InNi4Ga3 (R-3m)

InNi4Ga3 was modelled from MgNi4Ga3 (R-3m) by replacing Mg by In.

Method
VASP relaxed the cell in r2SCAN, with PBE PAW potentials (Ni, Ga_d, In_d), a 450 eV cutoff, Gaussian smearing of 0.1 eV. A copy was also relaxed with PBEsol (VASP) and the machine-learned potential MACE-MPA-0.

Computing times, on virtual CPUs of a shared AMD EPYC server
Method | k-points | One run
r2SCAN (VASP) | 10×10×10 | not given
r2SCAN (GPAW) | 10×10×10 | 19 min on 8 CPUs
PBEsol (VASP) | 10×10×10 | not given
r2SCAN+rVV10 (VASP) | 10×10×10 | not given
r2SCAN-L (VASP) | 10×10×10 | not given
MACE-MPA-0 | n/a | under 1 s on 1 CPU
One run is the wall time to compute the 8-atom cell from scratch, at fixed geometry with those k-points, plus any analysis of its bands, orbitals and charges, which differs between methods.

A machine-learned potential finds that this structure, once disturbed, distorts and gains at least 17 meV per atom. The properties listed below are for a state with no moment on Ni. The density of states is a broadened average over interpolated bands, and can be 20% or more from the value at the Fermi level itself.

Structure
The crystal is trigonal (R-3m). Its primitive cell in extended XYZ format, in Å:
8
Lattice="2.057 3.5628 0 -2.057 3.5628 0 0 -2.3752 7.0158" pbc="T T T"
In 0 0 0
Ni 0 0 2.697
Ni 0 4.75 4.319
Ni 0 2.375 1.128
Ni 0 2.375 5.887
Ga 0 2.375 3.508
Ga 0 0 5.212
Ga 0 4.75 1.804

Properties
Property | Method and value
Formation energy (eV/atom) | r2SCAN gives −0.286, PBEsol gives −0.326, MACE-MPA-0 gives −0.276
Volume per atom (Å³) | r2SCAN gives 12.85, PBEsol gives 12.74, MACE-MPA-0 gives 13.35
Bulk modulus (GPa) | MACE-MPA-0 gives 126
Density of states at E_F (states/eV per atom) | r2SCAN gives 0.43, PBEsol gives 0.44

It has no band gap in r2SCAN, and the states at the Fermi level are mainly Ni d.

Stability
At 0 K, MACE-MPA-0 finds it unstable, with imaginary vibration in a supercell of 32 atoms (down to 41i cm⁻¹).